Relaxed structures: Y3InN2

Hydrostatic pressure was applied to Y3InN2. The atoms and the lattice relaxed at each pressure.

Y3InN2 (P63/mmc), relaxed in TM (VASP):
{"group": "P6_3/mmc", "cell": {"a": 3.484, "c": 21.4}, "sites": [["In", "2b", 0, 0, 0.25], ["N", "4f", "1/3", "2/3", 0.568], ["Y", "2a", 0, 0, 0], ["Y", "4f", "1/3", "2/3", 0.1271]]}

Y3InN2 (P63/mmc), at 4 GPa, relaxed in r2SCAN (VASP):
{"group": "P6_3/mmc", "cell": {"a": 3.465, "c": 21.123}, "sites": [["In", "2b", 0, 0, 0.25], ["N", "4f", "1/3", "2/3", 0.5683], ["Y", "2a", 0, 0, 0], ["Y", "4f", "1/3", "2/3", 0.1282]]}

Y3InN2 (P63/mmc), at 4 GPa, relaxed in PBEsol (VASP):
{"group": "P6_3/mmc", "cell": {"a": 3.424, "c": 21.054}, "sites": [["In", "2b", 0, 0, 0.25], ["N", "4f", "1/3", "2/3", 0.5684], ["Y", "2a", 0, 0, 0], ["Y", "4f", "1/3", "2/3", 0.1274]]}

Y3InN2 (P63/mmc), at 4 GPa, relaxed in TM (VASP):
{"group": "P6_3/mmc", "cell": {"a": 3.444, "c": 21.143}, "sites": [["In", "2b", 0, 0, 0.25], ["N", "4f", "1/3", "2/3", 0.5683], ["Y", "2a", 0, 0, 0], ["Y", "4f", "1/3", "2/3", 0.1281]]}

Y3InN2 (P63/mmc), at 8 GPa, relaxed in r2SCAN (VASP):
{"group": "P6_3/mmc", "cell": {"a": 3.43, "c": 20.912}, "sites": [["In", "2b", 0, 0, 0.25], ["N", "4f", "1/3", "2/3", 0.5685], ["Y", "2a", 0, 0, 0], ["Y", "4f", "1/3", "2/3", 0.1289]]}

Y3InN2 (P63/mmc), at 8 GPa, relaxed in PBEsol (VASP):
{"group": "P6_3/mmc", "cell": {"a": 3.39, "c": 20.841}, "sites": [["In", "2b", 0, 0, 0.25], ["N", "4f", "1/3", "2/3", 0.5686], ["Y", "2a", 0, 0, 0], ["Y", "4f", "1/3", "2/3", 0.1282]]}

Y3InN2 (P63/mmc), at 8 GPa, relaxed in TM (VASP):
{"group": "P6_3/mmc", "cell": {"a": 3.409, "c": 20.932}, "sites": [["In", "2b", 0, 0, 0.25], ["N", "4f", "1/3", "2/3", 0.5685], ["Y", "2a", 0, 0, 0], ["Y", "4f", "1/3", "2/3", 0.1288]]}

Y3InN2 (P63/mmc), at 12 GPa, relaxed in r2SCAN (VASP):
{"group": "P6_3/mmc", "cell": {"a": 3.399, "c": 20.734}, "sites": [["In", "2b", 0, 0, 0.25], ["N", "4f", "1/3", "2/3", 0.5687], ["Y", "2a", 0, 0, 0], ["Y", "4f", "1/3", "2/3", 0.1295]]}

Y3InN2 (P63/mmc), at 12 GPa, relaxed in PBEsol (VASP):
{"group": "P6_3/mmc", "cell": {"a": 3.359, "c": 20.661}, "sites": [["In", "2b", 0, 0, 0.25], ["N", "4f", "1/3", "2/3", 0.5688], ["Y", "2a", 0, 0, 0], ["Y", "4f", "1/3", "2/3", 0.1288]]}

Y3InN2 (P63/mmc), at 12 GPa, relaxed in TM (VASP):
{"group": "P6_3/mmc", "cell": {"a": 3.378, "c": 20.755}, "sites": [["In", "2b", 0, 0, 0.25], ["N", "4f", "1/3", "2/3", 0.5687], ["Y", "2a", 0, 0, 0], ["Y", "4f", "1/3", "2/3", 0.1294]]}

Y3InN2 (P63/mmc), at 16 GPa, relaxed in r2SCAN (VASP):
{"group": "P6_3/mmc", "cell": {"a": 3.37, "c": 20.579}, "sites": [["In", "2b", 0, 0, 0.25], ["N", "4f", "1/3", "2/3", 0.5689], ["Y", "2a", 0, 0, 0], ["Y", "4f", "1/3", "2/3", 0.13]]}

Y3InN2 (P63/mmc), at 16 GPa, relaxed in PBEsol (VASP):
{"group": "P6_3/mmc", "cell": {"a": 3.33, "c": 20.505}, "sites": [["In", "2b", 0, 0, 0.25], ["N", "4f", "1/3", "2/3", 0.569], ["Y", "2a", 0, 0, 0], ["Y", "4f", "1/3", "2/3", 0.1294]]}

Y3InN2 (P63/mmc), at 16 GPa, relaxed in TM (VASP):
{"group": "P6_3/mmc", "cell": {"a": 3.349, "c": 20.6}, "sites": [["In", "2b", 0, 0, 0.25], ["N", "4f", "1/3", "2/3", 0.5689], ["Y", "2a", 0, 0, 0], ["Y", "4f", "1/3", "2/3", 0.1299]]}
